Relaxed structures: Ba5YC6

Hydrostatic pressure was applied to Ba5YC6. The atoms and the lattice relaxed at each pressure.

Ba5YC6 (C2/m), relaxed in PBEsol (VASP) (doubtful):
{"group": "C2/m", "cell": {"a": 6.774, "b": 12.045, "c": 6.975, "beta": 110.64}, "sites": [["Ba", "2a", 0, 0, 0], ["Ba", "4g", 0, 0.3322, 0], ["Ba", "4h", 0, 0.1671, 0.5], ["C", "4i", 0.1987, 0.5, 0.2823], ["C", "8j", 0.2138, 0.3569, 0.7289], ["Y", "2d", 0, 0.5, 0.5]]}

Ba5YC6 (C2/m), relaxed in r2SCAN (GPAW) (doubtful: the result may have an error that comes from the set-up or the analysis):
{"group": "C2/m", "cell": {"a": 6.891, "b": 12.326, "c": 7.148, "beta": 110.54}, "sites": [["Ba", "2a", 0, 0, 0], ["Ba", "4g", 0, 0.3326, 0], ["Ba", "4h", 0, 0.167, 0.5], ["C", "4i", 0.1979, 0.5, 0.2842], ["C", "8j", 0.2121, 0.3576, 0.727], ["Y", "2d", 0, 0.5, 0.5]]}

Ba5YC6 (C2/m), at 1 GPa, relaxed in PBEsol (VASP) (doubtful: the result may have an error that comes from the set-up or the analysis):
{"group": "C2/m", "cell": {"a": 6.724, "b": 11.97, "c": 6.942, "beta": 110.88}, "sites": [["Ba", "2a", 0, 0, 0], ["Ba", "4g", 0, 0.3311, 0], ["Ba", "4h", 0, 0.1669, 0.5], ["C", "4i", 0.1977, 0.5, 0.2806], ["C", "8j", 0.2156, 0.3562, 0.7293], ["Y", "2d", 0, 0.5, 0.5]]}

Ba5YC6 (C2/m), at 2 GPa, relaxed in PBEsol (VASP) (doubtful: the result may have an error that comes from the set-up or the analysis):
{"group": "C2/m", "cell": {"a": 6.681, "b": 11.898, "c": 6.91, "beta": 111.13}, "sites": [["Ba", "2a", 0, 0, 0], ["Ba", "4g", 0, 0.3304, 0], ["Ba", "4h", 0, 0.1667, 0.5], ["C", "4i", 0.1973, 0.5, 0.2795], ["C", "8j", 0.2175, 0.3556, 0.7299], ["Y", "2d", 0, 0.5, 0.5]]}

Ba5YC6 (C2/m), at 3 GPa, relaxed in PBEsol (VASP) (doubtful: the result may have an error that comes from the set-up or the analysis):
{"group": "C2/m", "cell": {"a": 6.657, "b": 11.819, "c": 6.869, "beta": 111.29}, "sites": [["Ba", "2a", 0, 0, 0], ["Ba", "4g", 0, 0.3301, 0], ["Ba", "4h", 0, 0.1668, 0.5], ["C", "4i", 0.1987, 0.5, 0.2797], ["C", "8j", 0.2194, 0.3551, 0.7309], ["Y", "2d", 0, 0.5, 0.5]]}
